Relaxed structures: SiGe

One point defect at a time was put into strained SiGe: Si-on-Ge antisite; Ge interstitial. The perfect cell has 32 atoms. Its lattice was held, and the atoms relaxed.

A neutral Si-on-Ge antisite in SiGe (Pmna), under -3% of biaxial strain in the (001) plane, 32-atom cell, relaxed in PBEsol (GPAW):
32
Lattice="0 7.6254 5.6814 0 -7.6254 5.6814 7.6263 0 -5.6814" pbc="T T T"
Ge 5.676 -0.004 -4.224
Ge 5.705 -1.906 -0.054
Si 1.962 -1.906 0.03
Si 1.956 1.904 0.032
Ge 5.671 1.909 -0.026
Si 1.953 -3.809 1.397
Ge 5.676 -3.807 1.444
Si 1.953 -0.004 1.397
Ge 5.676 -0.006 1.444
Ge 5.676 3.817 1.457
Ge 0.05 -3.782 2.833
Ge 0.05 -0.031 2.833
Ge 0.049 3.808 2.811
Si 3.765 -3.81 2.866
Si 3.765 -0.003 2.866
Si 3.759 3.816 2.867
Si 3.761 -5.719 4.231
Si 3.754 -1.906 4.232
Si 3.761 1.906 4.231
Si 3.77 5.719 4.234
Ge 0.047 -5.711 4.293
Si 0.05 -1.906 4.289
Ge 0.047 1.898 4.293
Ge 0.049 5.719 4.29
Si 1.924 -1.906 5.688
Ge 5.668 -1.906 5.651
Si 1.956 1.909 5.714
Ge 5.671 1.904 5.655
Si 1.953 -3.809 7.066
Si 1.953 -0.004 7.066
Ge 0.049 0.005 8.492
Si 3.759 -0.003 8.548

A neutral Ge interstitial in SiGe (Pmna), under -3% of biaxial strain in the (001) plane, 32-atom cell, relaxed in PBEsol (GPAW):
33
Lattice="0 7.6254 5.6814 0 -7.6254 5.6814 7.6263 0 -5.6814" pbc="T T T"
Ge 7.581 0.119 -2.912
Ge 7.591 -3.101 -0.484
Ge 5.603 -1.802 -0.028
Ge 5.646 1.959 -0.013
Si 1.962 -1.833 0.077
Si 1.949 -3.79 1.377
Si 1.903 0.141 1.358
Ge 5.546 3.894 1.425
Ge 5.521 -3.729 1.495
Ge 5.64 0.065 1.467
Ge 7.577 3.659 2.689
Ge 7.598 -3.802 2.786
Si 3.718 0.039 2.838
Si 3.679 -3.814 2.938
Si 3.706 3.831 2.922
Ge 1.225 -1.835 3.353
Si 3.769 -5.725 4.226
Si 3.795 -1.858 4.211
Si 3.771 1.906 4.224
Si 3.715 5.753 4.234
Ge 0.005 -5.794 4.336
Ge 0.015 1.954 4.317
Ge 0.094 5.695 4.305
Ge 5.703 -1.84 5.625
Si 1.976 -5.638 5.664
Si 1.956 1.951 5.667
Ge 5.619 1.962 5.7
Si 2.072 -1.834 5.796
Si 1.928 -3.783 7.094
Ge 5.594 0.031 7.127
Si 1.902 0.089 7.073
Ge 0.008 -0.041 8.487
Si 3.701 0.012 8.545
